Relaxed structures: WMo3Fe8

One point defect at a time was put into WMo3Fe8: Fe vacancy (site 1 of 4); Mo vacancy (next to 12 Fe, 3 Mo and 1 W). The perfect cell has 36 atoms. Its lattice was held, and the atoms relaxed.

WMo3Fe8 (P3m1), spin-polarized, relaxed in r2SCAN:
{"group": "P3m1", "cell": {"a": 4.798, "c": 7.821}, "sites": [["Fe", "1c", "2/3", "1/3", 0.4309], ["Fe", "1c", "2/3", "1/3", 0.9309], ["Fe", "3d", 0.006, 0.503, 0.1805], ["Fe", "3d", 0.3272, 0.1636, 0.6812], ["Mo", "1a", 0, 0, 0.3696], ["Mo", "1b", "1/3", "2/3", 0.4914], ["Mo", "1b", "1/3", "2/3", 0.8708], ["W", "1a", 0, 0, 0.9916]]}

WMo3Fe8 (P3m1), spin-polarized, relaxed in PBEsol (doubtful):
{"group": "P3m1", "cell": {"a": 4.616, "c": 7.637}, "sites": [["Fe", "1c", "2/3", "1/3", 0.4312], ["Fe", "1c", "2/3", "1/3", 0.9309], ["Fe", "3d", 0.0078, 0.5039, 0.1809], ["Fe", "3d", 0.3251, 0.1626, 0.6811], ["Mo", "1a", 0, 0, 0.3625], ["Mo", "1b", "1/3", "2/3", 0.4994], ["Mo", "1b", "1/3", "2/3", 0.8613], ["W", "1a", 0, 0, 0.999]]}

A neutral Fe vacancy (site 1 of 4) in WMo3Fe8 (P3m1), 36-atom cell, spin-polarized, relaxed in r2SCAN:
{"group": "P31m", "cell": {"a": 8.31, "c": 7.821}, "sites": [["Fe", "1a", 0, 0, 0.931], ["Fe", "2b", "1/3", "2/3", 0.4309], ["Fe", "2b", "1/3", "2/3", 0.9309], ["Fe", "3c", 0, 0.166, 0.6625], ["Fe", "3c", 0, 0.834, 0.1989], ["Fe", "6d", 0.164, 0.4946, 0.6829], ["Fe", "6d", 0.1641, 0.6694, 0.179], ["Mo", "3c", 0, 0.3396, 0.3691], ["Mo", "3c", 0, 0.6601, 0.4918], ["Mo", "3c", 0, 0.6698, 0.87], ["W", "3c", 0, 0.3307, 0.9922]]}

A neutral Fe vacancy (site 1 of 4) in WMo3Fe8 (P3m1), 36-atom cell, spin-polarized, relaxed in PBEsol (doubtful):
{"group": "P31m", "cell": {"a": 7.995, "c": 7.637}, "sites": [["Fe", "1a", 0, 0, 0.9311], ["Fe", "2b", "1/3", "2/3", 0.4311], ["Fe", "2b", "1/3", "2/3", 0.9309], ["Fe", "3c", 0, 0.1661, 0.6693], ["Fe", "3c", 0, 0.834, 0.1927], ["Fe", "6d", 0.1632, 0.4945, 0.6809], ["Fe", "6d", 0.1633, 0.6685, 0.181], ["Mo", "3c", 0, 0.3364, 0.3612], ["Mo", "3c", 0, 0.6635, 0.5006], ["Mo", "3c", 0, 0.6673, 0.8653], ["W", "3c", 0, 0.3325, 0.9953]]}

A neutral Mo vacancy (next to 12 Fe, 3 Mo and 1 W) in WMo3Fe8 (P3m1), 36-atom cell, spin-polarized, relaxed in r2SCAN:
{"group": "P31m", "cell": {"a": 8.31, "c": 7.821}, "sites": [["Fe", "3c", 0, 0.4967, 0.182], ["Fe", "3c", 0, 0.6652, 0.9317], ["Fe", "3c", 0, 0.6713, 0.4306], ["Fe", "3c", 0, 0.8372, 0.6811], ["Fe", "6d", 0.1626, 0.3299, 0.1821], ["Fe", "6d", 0.1686, 0.665, 0.6802], ["Mo", "2b", "1/3", "2/3", 0.3685], ["Mo", "3c", 0, 0.3343, 0.8718], ["Mo", "3c", 0, 0.335, 0.4921], ["W", "1a", 0, 0, 0.9874], ["W", "2b", "1/3", "2/3", 0.9913]]}

A neutral Mo vacancy (next to 12 Fe, 3 Mo and 1 W) in WMo3Fe8 (P3m1), 36-atom cell, spin-polarized, relaxed in PBEsol (doubtful):
{"group": "P31m", "cell": {"a": 7.995, "c": 7.637}, "sites": [["Fe", "3c", 0, 0.4963, 0.1802], ["Fe", "3c", 0, 0.6622, 0.4302], ["Fe", "3c", 0, 0.6673, 0.929], ["Fe", "3c", 0, 0.8383, 0.6804], ["Fe", "6d", 0.162, 0.3324, 0.1821], ["Fe", "6d", 0.1702, 0.6647, 0.6805], ["Mo", "2b", "1/3", "2/3", 0.3653], ["Mo", "3c", 0, 0.3244, 0.4967], ["Mo", "3c", 0, 0.3337, 0.8601], ["W", "1a", 0, 0, 0.014], ["W", "2b", "1/3", "2/3", 0.9993]]}
